Computed properties of Zn3Sb2O8 (C2/c)

This crystal was built from Zn3P2O8 (C2/c) by replacing P by Sb.

We optimised the atoms and lattice with plane-wave PBE in Quantum ESPRESSO, keeping the symmetry. We then ran the hybrid HSE06@PBE (GPAW) and PBEsol (VASP) on the result. For comparison we relaxed it with the machine-learned potential MACE-MPA-0.

Computing times, on virtual CPUs of a shared server
Method | k-points | One run
PBE (Quantum ESPRESSO) | 5×5×2 | 5.4 min on 16 CPUs
PBEsol (VASP) | 5×5×2 | not given
HSE06@PBE (GPAW) | 3×3×1 | not given
MACE-MPA-0 | n/a | under 1 s on 1 CPU
One run is the wall time to compute the 26-atom cell from scratch, at fixed geometry with those k-points, plus any analysis of its bands, orbitals and charges, which differs between methods.

Property | Method and value
Band gap (eV) | PBE gives 1.45, HSE06@PBE gives 3.07, PBEsol gives 1.31
Formation energy (eV/atom) | PBE gives −1.220, MACE-MPA-0 gives −1.422
Volume per atom (Å³) | PBE gives 15.92, MACE-MPA-0 gives 15.44
Bulk modulus (GPa) | MACE-MPA-0 gives 35
Harmonic-mean electron mass (m_e) | PBE gives 0.299, PBEsol gives 0.286

In PBE the gap is direct; the valence edge is mainly O p.

At 0 K, MACE-MPA-0 finds no imaginary vibration at the zone centre.

{"space_group": "C2/c (No. 15)", "abc_angstrom": [8.931, 6.233, 15.304], "angles": [90, 103.66, 90], "sites": [["O", "8f", 0.0664, 0.228, 0.3559], ["O", "8f", 0.3131, 0.3763, 0.2551], ["O", "8f", 0.2108, 0.0878, 0.0583], ["O", "8f", 0.0875, 0.6327, 0.0598], ["Sb", "8f", 0.2724, 0.3376, 0.3703], ["Zn", "8f", 0.0708, 0.3169, 0.0605], ["Zn", "4e", 0, 0.0284, 0.25]]}

Zn has 4 O at 1.90 to 2.06 Å; Sb has 4 O at 1.89 to 1.93 Å.